Computed properties of Mg3VN3 (Cmcm)

Mg3VN3 was modelled from Ca3VN3 (Cmcm) by replacing Ca by Mg.

How was it computed?
Structure relaxed by PBEsol in the program Quantum ESPRESSO. Relaxed separately: the machine-learned potential PET-OMAD-S.

Computing times, on virtual CPUs of a shared server
Method | k-points | One run
PBEsol (Quantum ESPRESSO) | 5×5×7 | 88 s on 6 CPUs
PET-OMAD-S | n/a | under 1 s on 1 CPU
One run is the wall time to compute the 14-atom cell from scratch, at fixed geometry with those k-points, plus any analysis of its bands, orbitals and charges, which differs between methods.

Where are the atoms?
{"space_group": "Cmcm (No. 63)", "abc_angstrom": [7.739, 9.617, 4.443], "angles": [90, 90, 90], "sites": [["N", "8g", 0.2081, 0.385, 0.25], ["N", "4c", 0, 0.1197, 0.25], ["Mg", "8g", 0.2811, 0.1105, 0.25], ["Mg", "4c", 0, 0.1071, 0.75], ["V", "4c", 0, 0.3061, 0.25]]}

V has 3 N at 1.78 to 1.79 Å.

What is known of its stability?
At 0 K, PET-OMAD-S finds no imaginary vibration in a supercell of 28 atoms.

What does the calculation predict?
Property | PBEsol | PET-OMAD-S
Band gap (eV) | 0.51 | n/a
Formation energy (eV/atom) | −0.917 | −0.901
Volume per atom (Å³) | 11.81 | 11.75
Bulk modulus (GPa) | n/a | 115
Harmonic-mean electron mass (m_e) | 0.185 | n/a

In PBEsol the gap is direct; the valence edge is mainly V d.